Crystal record: KBiV2O6 (P4mm)

The starting structure is that of NaBiTi2O6 (Cmm2), with Ti replaced by V, and Na replaced by K.

VASP relaxed the atoms and the lattice in PBE+U, with PBE PAW potentials (O, K_sv, V_pv, Bi), a 520 eV cutoff, Gaussian smearing of 0.05 eV, U = 3.25 eV on V d and 4×4×2 k-points along the computed cell's own vectors. r2SCAN was run once at that geometry, with no U, from the same starting spins. The spins are collinear and spin–orbit coupling is left out, so no moment has an orbital part. An atom's moment is the part within a sphere round it, so the atoms' moments needn't add up to the cell's. In a test, such moments on V to Ni lay typically 0.2 to 0.4 μB from measured ordered moments. In a test, a search of spin orders like the one below ended with antiparallel spins for three in four known antiferromagnets, and with parallel ones for seven in eight ferromagnets.

Computing times, on virtual CPUs of a shared Intel Xeon server
Method | k-points | Work | Runs | Total CPU time
PBE+U (VASP) | 4×4×2 | 1 cell of 20 atoms, relaxed | 9 | 71 min
r2SCAN (VASP) | 4×4×2 | 1 cell of 20 atoms, fixed geometry | 1 | 24 min
A total includes any relaxation, mostly from another method's geometry, and further runs for band edges, spin states, other properties or references, whose cells and meshes can differ.

The PBE+U formation energy is against the pure elements, each relaxed by the same method but with no U on V. It includes the fitted corrections of Wang et al. (2021) that the Materials Project uses: −0.687 eV for each O and −1.700 eV for each V. In a test on known compounds, such values lay typically 0.05 eV per atom from measured enthalpies, and over 0.18 in one case of ten. It doesn't show whether the crystal is stable against other compounds.

The crystal is tetragonal (P4mm). Its 20-atom cell in fractional coordinates:
a, b, c = 5.414, 5.414, 9.854 Å; α, β, γ = 90°, 90°, 90°
O 0 0.5 0.304
O 0.5 0 0.304
O 0.743 0.743 0.0354
O 0.257 0.257 0.0354
O 0.257 0.743 0.0354
O 0.743 0.257 0.0354
O 0 0.5 0.804
O 0.5 0 0.804
O 0.743 0.743 0.5354
O 0.257 0.257 0.5354
O 0.257 0.743 0.5354
O 0.743 0.257 0.5354
K 0 0 0.2305
K 0 0 0.7305
V 0 0.5 0.475
V 0.5 0 0.475
V 0 0.5 0.975
V 0.5 0 0.975
Bi 0.5 0.5 0.1597
Bi 0.5 0.5 0.6597

Spin moments in μB, in the same order of atoms:
PBE+U: −0.08 0.08 0.00 0.00 0.00 0.00 0.08 −0.08 0.00 0.00 0.00 0.00 0.00 0.00 1.03 −1.03 −1.03 1.03 0.00 0.00
r2SCAN: −0.10 0.10 0.00 0.00 0.00 0.00 0.10 −0.10 0.00 0.00 0.00 0.00 0.00 0.00 1.00 −1.00 −1.00 1.00 0.00 0.00

Net spin moment of the 20-atom cell: PBE+U gives 0.00 μB, r2SCAN gives 0.00 μB
Formation energy: PBE+U gives −2.249 eV/atom
Volume: PBE+U gives 14.44 Å³ per atom

In PBE+U the state given has antiparallel spins that cancel, and a gap at the computed k-points. Its spins started with sizes of 3 μB on V. The cell was doubled to hold this order. The crystal was first relaxed from a start with parallel spins, and two other patterns of signs were then tried at that geometry. The lower lay 8 meV per atom of V below the first state, so it was relaxed in its turn and is the one given. The first had parallel spins, with a net moment of 4.00 μB for this cell. So small a difference leaves the true order open. The relaxation kept the symmetry of the atoms and their starting spins. Any distortions of under 0.02 Å were then averaged out. The crystal started in the space group Cmm2 and ended in P4mm. That change may belong to this one state at 0 K, and need not be seen in a sample.